Relaxed structures: GaSF

In GaSF, every F atom was replaced by H, Cl or Br. Each began in the structure of GaSF, and the atoms and the lattice relaxed within its symmetry.

GaSF (Amm2), unstable to distortion according to a learned potential, relaxed in HSE06+D3 (VASP):
{"group": "Amm2", "cell": {"a": 3.578, "b": 5.973, "c": 5.793}, "sites": [["F", "2a", 0, 0, 0.711], ["Ga", "2a", 0, 0, 0.0144], ["S", "2b", 0.5, 0, 0.2285]]}

GaSF (Amm2), unstable to distortion according to a learned potential, relaxed in rev-vdW-DF2 (VASP):
{"group": "Amm2", "cell": {"a": 3.606, "b": 5.653, "c": 5.625}, "sites": [["F", "2a", 0, 0, 0.6971], ["Ga", "2a", 0, 0, 0.0162], ["S", "2b", 0.5, 0, 0.2404]]}

GaSH (Amm2), unstable to distortion according to a learned potential, relaxed in HSE06+D3 (VASP):
{"group": "Amm2", "cell": {"a": 3.478, "b": 6.188, "c": 5.583}, "sites": [["Ga", "2a", 0, 0, 0.9954], ["H", "2a", 0, 0, 0.7214], ["S", "2b", 0.5, 0, 0.2371]]}

GaSH (Amm2), unstable to distortion according to a learned potential, relaxed in rev-vdW-DF2 (VASP):
{"group": "Amm2", "cell": {"a": 3.492, "b": 6.035, "c": 5.465}, "sites": [["Ga", "2a", 0, 0, 0.9946], ["H", "2a", 0, 0, 0.7122], ["S", "2b", 0.5, 0, 0.2469]]}

GaSH (Amm2), unstable to distortion according to a learned potential, relaxed in r2SCAN+D3(BJ) (VASP):
{"group": "Amm2", "cell": {"a": 3.472, "b": 5.97, "c": 5.467}, "sites": [["Ga", "2a", 0, 0, 0.9948], ["H", "2a", 0, 0, 0.7154], ["S", "2b", 0.5, 0, 0.2436]]}

GaSCl (Amm2), unstable to distortion according to a learned potential, relaxed in HSE06+D3 (VASP):
{"group": "Amm2", "cell": {"a": 3.586, "b": 7.136, "c": 6.626}, "sites": [["Cl", "2a", 0, 0, 0.7083], ["Ga", "2a", 0, 0, 0.0287], ["S", "2b", 0.5, 0, 0.2168]]}

GaSCl (Amm2), unstable to distortion according to a learned potential, relaxed in rev-vdW-DF2 (VASP):
{"group": "Amm2", "cell": {"a": 3.613, "b": 6.766, "c": 6.427}, "sites": [["Cl", "2a", 0, 0, 0.6959], ["Ga", "2a", 0, 0, 0.0309], ["S", "2b", 0.5, 0, 0.227]]}

GaSCl (Amm2), unstable to distortion according to a learned potential, relaxed in r2SCAN+D3(BJ) (VASP):
{"group": "Amm2", "cell": {"a": 3.591, "b": 6.753, "c": 6.424}, "sites": [["Cl", "2a", 0, 0, 0.6989], ["Ga", "2a", 0, 0, 0.0308], ["S", "2b", 0.5, 0, 0.2241]]}

GaSBr (Amm2), unstable to distortion according to a learned potential, relaxed in rev-vdW-DF2 (VASP):
{"group": "Amm2", "cell": {"a": 3.647, "b": 7.005, "c": 6.641}, "sites": [["Br", "2a", 0, 0, 0.6906], ["Ga", "2a", 0, 0, 0.0372], ["S", "2b", 0.5, 0, 0.226]]}

GaSBr (Amm2), unstable to distortion according to a learned potential, relaxed in r2SCAN+D3(BJ) (VASP):
{"group": "Amm2", "cell": {"a": 3.622, "b": 7.037, "c": 6.66}, "sites": [["Br", "2a", 0, 0, 0.6951], ["Ga", "2a", 0, 0, 0.0367], ["S", "2b", 0.5, 0, 0.2221]]}

GaSH (Amm2), held on the lattice of GaSF, relaxed in HSE06+D3 (VASP):
{"group": "Amm2", "cell": {"a": 3.578, "b": 5.994, "c": 5.798}, "sites": [["Ga", "2a", 0, 0, 0.9973], ["H", "2a", 0, 0, 0.733], ["S", "2b", 0.5, 0, 0.2235]]}

GaSH (Amm2), held on the lattice of GaSF, relaxed in rev-vdW-DF2 (VASP):
{"group": "Amm2", "cell": {"a": 3.606, "b": 5.653, "c": 5.625}, "sites": [["Ga", "2a", 0, 0, 0.9969], ["H", "2a", 0, 0, 0.7219], ["S", "2b", 0.5, 0, 0.235]]}

GaSH (Amm2), held on the lattice of GaSF, relaxed in r2SCAN+D3(BJ) (VASP) (doubtful: it relaxed to a cell whose proportions differ from the given one's by over 8%):
{"group": "Amm2", "cell": {"a": 3.583, "b": 5.529, "c": 5.598}, "sites": [["Ga", "2a", 0, 0, 0.9971], ["H", "2a", 0, 0, 0.7237], ["S", "2b", 0.5, 0, 0.2329]]}
